Relaxed structures: TiN

One point defect at a time was put into TiN: Ti vacancy; N interstitial. The perfect cell has 32 atoms. Its lattice was held, and the atoms relaxed.

A neutral N interstitial in TiN (Fm-3m), 32-atom cell, relaxed in r2SCAN (VASP):
{"group": "Fmmm", "cell": {"a": 8.48, "b": 11.992, "c": 11.992}, "sites": [["N", "4b", 0, 0, 0.5], ["N", "8c", 0, 0.25, 0.25], ["N", "8h", 0, 0.0558, 0], ["N", "8h", 0, 0.2439, 0.5], ["N", "8i", 0, 0, 0.2494], ["N", "32p", 0.2489, 0.1255, 0.3744], ["Ti", "8d", 0.25, 0, 0.25], ["Ti", "8e", 0.25, 0.25, 0], ["Ti", "8f", 0.25, 0.25, 0.25], ["Ti", "8g", 0.2362, 0, 0], ["Ti", "16m", 0, 0.122, 0.3761], ["Ti", "16m", 0, 0.1328, 0.1392]]}
